Relaxed structures: Pd7Sn

In Pd7Sn, one Sn atom in 4 was replaced by As, In or Sb. All runs used one cell of 32 atoms, in which the atoms and the lattice relaxed.

Pd7Sn (Fm-3m), relaxed in BEEF-vdW (VASP):
{"group": "Fm-3m", "cell": {"a": 8.049}, "sites": [["Pd", "4a", 0, 0, 0], ["Pd", "24d", 0, 0.25, 0.25], ["Sn", "4b", 0, 0, 0.5]]}

As substituting for Sn in Pd7Sn (Fm-3m), 1 in 4, relaxed in r2SCAN (VASP):
{"group": "Pm-3m", "cell": {"a": 7.897}, "sites": [["As", "1b", 0.5, 0.5, 0.5], ["Pd", "1a", 0, 0, 0], ["Pd", "3c", 0, 0.5, 0.5], ["Pd", "12i", 0, 0.2505, 0.2505], ["Pd", "12j", 0.2523, 0.2523, 0.5], ["Sn", "3d", 0, 0, 0.5]]}

As substituting for Sn in Pd7Sn (Fm-3m), 1 in 4, relaxed in PBEsol (Quantum ESPRESSO):
{"group": "Pm-3m", "cell": {"a": 7.834}, "sites": [["As", "1b", 0.5, 0.5, 0.5], ["Pd", "1a", 0, 0, 0], ["Pd", "3c", 0, 0.5, 0.5], ["Pd", "12i", 0, 0.2506, 0.2506], ["Pd", "12j", 0.2523, 0.2523, 0.5], ["Sn", "3d", 0, 0, 0.5]]}

As substituting for Sn in Pd7Sn (Fm-3m), 1 in 4, relaxed in BEEF-vdW (VASP):
{"group": "Pm-3m", "cell": {"a": 8.026}, "sites": [["As", "1b", 0.5, 0.5, 0.5], ["Pd", "1a", 0, 0, 0], ["Pd", "3c", 0, 0.5, 0.5], ["Pd", "12i", 0, 0.2506, 0.2506], ["Pd", "12j", 0.2524, 0.2524, 0.5], ["Sn", "3d", 0, 0, 0.5]]}

In substituting for Sn in Pd7Sn (Fm-3m), 1 in 4, relaxed in r2SCAN (VASP):
{"group": "Pm-3m", "cell": {"a": 7.917}, "sites": [["In", "1b", 0.5, 0.5, 0.5], ["Pd", "1a", 0, 0, 0], ["Pd", "3c", 0, 0.5, 0.5], ["Pd", "12i", 0, 0.25, 0.25], ["Pd", "12j", 0.2495, 0.2495, 0.5], ["Sn", "3d", 0, 0, 0.5]]}

In substituting for Sn in Pd7Sn (Fm-3m), 1 in 4, relaxed in PBEsol (Quantum ESPRESSO):
{"group": "Pm-3m", "cell": {"a": 7.851}, "sites": [["In", "1b", 0.5, 0.5, 0.5], ["Pd", "1a", 0, 0, 0], ["Pd", "3c", 0, 0.5, 0.5], ["Pd", "12i", 0, 0.2501, 0.2501], ["Pd", "12j", 0.2497, 0.2497, 0.5], ["Sn", "3d", 0, 0, 0.5]]}

In substituting for Sn in Pd7Sn (Fm-3m), 1 in 4, relaxed in BEEF-vdW (VASP):
{"group": "Pm-3m", "cell": {"a": 8.049}, "sites": [["In", "1b", 0.5, 0.5, 0.5], ["Pd", "1a", 0, 0, 0], ["Pd", "3c", 0, 0.5, 0.5], ["Pd", "12i", 0, 0.25, 0.25], ["Pd", "12j", 0.2494, 0.2494, 0.5], ["Sn", "3d", 0, 0, 0.5]]}

Sb substituting for Sn in Pd7Sn (Fm-3m), 1 in 4, relaxed in r2SCAN (VASP):
{"group": "Pm-3m", "cell": {"a": 7.921}, "sites": [["Pd", "1a", 0, 0, 0], ["Pd", "3c", 0, 0.5, 0.5], ["Pd", "12i", 0, 0.2498, 0.2498], ["Pd", "12j", 0.25, 0.25, 0.5], ["Sb", "1b", 0.5, 0.5, 0.5], ["Sn", "3d", 0, 0, 0.5]]}

Sb substituting for Sn in Pd7Sn (Fm-3m), 1 in 4, relaxed in PBEsol (Quantum ESPRESSO):
{"group": "Pm-3m", "cell": {"a": 7.858}, "sites": [["Pd", "1a", 0, 0, 0], ["Pd", "3c", 0, 0.5, 0.5], ["Pd", "12i", 0, 0.2498, 0.2498], ["Pd", "12j", 0.2499, 0.2499, 0.5], ["Sb", "1b", 0.5, 0.5, 0.5], ["Sn", "3d", 0, 0, 0.5]]}

Sb substituting for Sn in Pd7Sn (Fm-3m), 1 in 4, relaxed in BEEF-vdW (VASP):
{"group": "Pm-3m", "cell": {"a": 8.05}, "sites": [["Pd", "1a", 0, 0, 0], ["Pd", "3c", 0, 0.5, 0.5], ["Pd", "12i", 0, 0.2499, 0.2499], ["Pd", "12j", 0.2501, 0.2501, 0.5], ["Sb", "1b", 0.5, 0.5, 0.5], ["Sn", "3d", 0, 0, 0.5]]}
